Co4Ni3Ga (I4/mmm)

Co4Ni3Ga was built from Pt4Ni3Ga (I4/mmm) by replacing Pt by Co.

How was it computed?
Structure relaxed by PBEsol in the program VASP. Relaxed separately: the machine-learned potential MACE-MPA-0.

Computing times, on virtual CPUs of a shared Intel Xeon server
Method | k-points | One run
PBEsol (VASP) | 10×10×10 | not given
r2SCAN (VASP) | 10×10×10 | not given
MS-PBEl (VASP) | 10×10×10 | not given
MACE-MPA-0 | n/a | under 1 s on 1 CPU
PBEsol+DMFT (w2dynamics) | 10×10×10 | 14 min on 8 CPUs
One run is the wall time to compute the 8-atom cell from scratch, at fixed geometry with those k-points, plus any analysis of its bands, orbitals and charges, which differs between methods. DMFT's k-points and times are for primitive cells, which can have fewer atoms, and one run covers its bands and all the iterations of its loop.

In a related crystal, the magnetocrystalline anisotropy (positive for an easy axis) still moved with levels on about a quarter more k-points along each axis than its usual fine mesh. The anisotropy is the energy with the spins across an axis, as a mean over such directions, less that with them along it. Here that axis is the crystal's main axis of symmetry. It is the spin-orbit part alone, with no dipolar or shape energy, for a perfectly ordered crystal at 0 K, from the magnetic force theorem on a finer k-mesh than the one listed (in the first method, 18×18×18). In tests on 17 metals, PBEsol gave the measured sign for 16, but came within a factor of two for only 10. Bulk Co4Ni3Ga was computed with parallel spins. At its relaxed geometry under PBEsol, the lower of two antiparallel starts ends within 15 meV per magnetic atom, so the true order is left open.

Where are the atoms?
The crystal is tetragonal (I4/mmm). Its primitive cell in extended XYZ format, in Å:
8
Lattice="-3.4562 0 0 0 3.4562 0 1.7281 -1.7281 -7.1501" pbc="T T T"
Ni 0 0 0
Ni -1.728 1.728 -3.558
Ni 0 0 -3.592
Ga -1.728 1.728 0
Co -1.728 0 -5.308
Co 0 1.728 -1.842
Co 0 1.728 -5.308
Co -1.728 0 -1.842

What does the calculation predict?
Formation energy (eV/atom): PBEsol gives −0.071, MACE-MPA-0 gives −0.054
Spin moment per atom (μB): PBEsol gives 0.90
Volume per atom (Å³): PBEsol gives 10.68, MACE-MPA-0 gives 11.27
Magnetocrystalline anisotropy (positive for an easy axis), in meV/atom: PBEsol gives 0.096

It has no band gap in PBEsol, and the states at the Fermi level are mainly Co d and Ni d. Dynamical mean-field theory (PBEsol+DMFT in w2dynamics; U = 7.3 eV and J = 0.88 eV on Co d; U = 8.5 eV and J = 0.93 eV on Ni d) describes the paramagnet at 600 K. Such results depend on U and J. The paramagnet is a Fermi liquid. It has a mass enhancement of 2.3 and unscreened d moments of up to 0.9 μB.

What is known of its stability?
At 0 K, MACE-MPA-0 finds no imaginary vibration in a supercell of 32 atoms.